Computed properties of Ba3SnNb2O9 (P63/mmc)

Ba3SnNb2O9 was derived from Ba3SrNb2O9 (P63/mmc) by replacing Sr by Sn.

How was it computed?
Structure relaxed by r2SCAN in the program VASP. Also run on that structure: the hybrid PBE0@PBE (GPAW). Relaxed separately: PBEsol (VASP) and the machine-learned potential MACE-MPA-0.

Computing times, on virtual CPUs of a shared Intel Xeon server
Method | k-points | One run
r2SCAN (VASP) | 4×4×1 | not given
r2SCAN (GPAW) | 4×4×1 | 28 min on 16 CPUs
PBEsol (VASP) | 4×4×1 | not given
revTPSS (VASP) | 4×4×1 | not given
PBE0@PBE (GPAW) | 2×2×1 | 95 s on 16 CPUs
MACE-MPA-0 | n/a | 1.2 s on 1 CPU
One run is the wall time to compute the 30-atom cell from scratch, at fixed geometry with those k-points, plus any analysis of its bands, orbitals and charges, which differs between methods.

A machine-learned potential finds that this structure, once disturbed, distorts and gains at least 16 meV per atom.

Where are the atoms?
Hexagonal, P63/mmc (No. 194), with a = 5.990 Å, c = 15.754 Å
O 6h (0.0331, 0.5166, 1/4), 12k (0.1709, 0.3419, 0.1023)
Sn 2a (0, 0, 0)
Nb 4f (1/3, 2/3, 0.1560)
Ba 2b (0, 0, 1/4), 4f (2/3, 1/3, 0.1215)

Nb has 6 O at 1.89 to 2.15 Å; Sn has 6 O at 2.40 Å.

What is known of its stability?
At 0 K, MACE-MPA-0 finds it unstable, with imaginary vibration at the zone centre (down to 121i cm⁻¹).

What does the calculation predict?
Band gap (eV): r2SCAN gives 2.04, PBE0@PBE gives 3.58, PBEsol gives 1.77
Formation energy (eV/atom): r2SCAN gives −2.895, PBEsol gives −2.738, MACE-MPA-0 gives −2.713
Volume per atom (Å³): r2SCAN gives 16.31, PBEsol gives 15.99, MACE-MPA-0 gives 17.07
Harmonic-mean electron mass (m_e): r2SCAN gives 1.209, PBEsol gives 1.093
Harmonic-mean hole mass (m_e): r2SCAN gives 1.02, PBEsol gives 0.92

In r2SCAN the gap is indirect; the valence edge is mainly O p and Sn s; the conduction edge is mainly Nb d.